Computed properties of LaPtAs (P63/mmc)

The starting structure is a calculated one from the Alexandria database (agm002136282).

How was it computed?
Our DFT code relaxed the cell in r2SCAN, with our DFT code's soft PAW datasets, plane waves to 500 eV, Gaussian smearing of 0.1 eV. A copy was also relaxed with PBEsol (our DFT code).

Computing times, on virtual CPUs of a shared Intel Xeon server
Method | k-points | One run
r2SCAN (our DFT code) | 10×10×5 | 45 s on 1 CPU
PBEsol (our DFT code) | 10×10×5 | 28 s on 1 CPU
mBEEF (VASP) | 10×10×5 | not given
r2SCAN+SOC (our DFT code) | 10×10×5 | 87 s on 1 CPU
HSE06 (VASP) | 6×6×3 | not given
One run is the wall time to compute the 6-atom cell from scratch, at fixed geometry with those k-points, plus any analysis of its bands, orbitals and charges, which differs between methods.

The plasma energy is the unscreened one, from the bands' slopes on the Fermi surface, which was sampled on a fine grid of its own, and not on the k-mesh. It is not the plasmon's energy, which is shifted by transitions between bands. Among metals that have been measured, Drude fits to optical data mostly come within 10% of such values for simple and noble metals. They are up to about 40% lower for transition metals and their compounds, and lower still for strongly correlated ones. The mean over directions is a root mean square, and can be far from the value in any one direction: here the values in the basal plane and along c differ by a factor of up to 1.8. Spin-orbit coupling can matter with Pt: in tests on metals with 5d elements, it lowered the plasma energy by 5% typically and 17% at most. The product ρλ of resistivity and mean free path follows from the Fermi surface alone, which was sampled on a fine grid of its own, and not on the k-mesh. It assumes one mean free path λ for all electrons, and gives neither ρ nor λ by itself. The smaller it is, the less resistivity a thin film's or wire's surfaces add. As a guide to real films it is rough: among metals that have been measured, fits to resistivity against thickness match it for some, and are larger for most, at times tenfold. The mean over directions is a harmonic one, and can be far from the value in any one direction: here the values in the basal plane and along c differ by a factor of up to 2.5. Spin-orbit coupling can matter with Pt: in tests on W and Pt, it raised ρλ by 10 to 25%.

What does the calculation predict?
Method | Formation energy (eV/atom) | Volume per atom (Å³) | Drude plasma energy (mean over directions), in eV | Resistivity times mean free path, ρλ (mean over directions), in 10⁻¹⁶ Ω m²
r2SCAN | −1.477 | 22.58 | 1.94 | 57.5
PBEsol | −1.302 | 21.86 | 1.95 | 53.2

It has no band gap in r2SCAN.

What is known of its stability?
At 0 K, PBEsol finds it unstable, with imaginary vibration at the zone centre (down to 38i cm⁻¹).

Where are the atoms?
The crystal is hexagonal (P63/mmc). Its primitive cell in JSON:
{"lattice_angstrom": [[4.3679, 0.0, 0.0], [-2.1839, 3.7827, 0.0], [0.0, 0.0, 8.1984]], "species": ["As", "As", "La", "La", "Pt", "Pt"], "fractional": [[0.3333, 0.6667, 0.75], [0.6667, 0.3333, 0.25], [0.0, 0.0, 0.0], [0.0, 0.0, 0.5], [0.3333, 0.6667, 0.25], [0.6667, 0.3333, 0.75]]}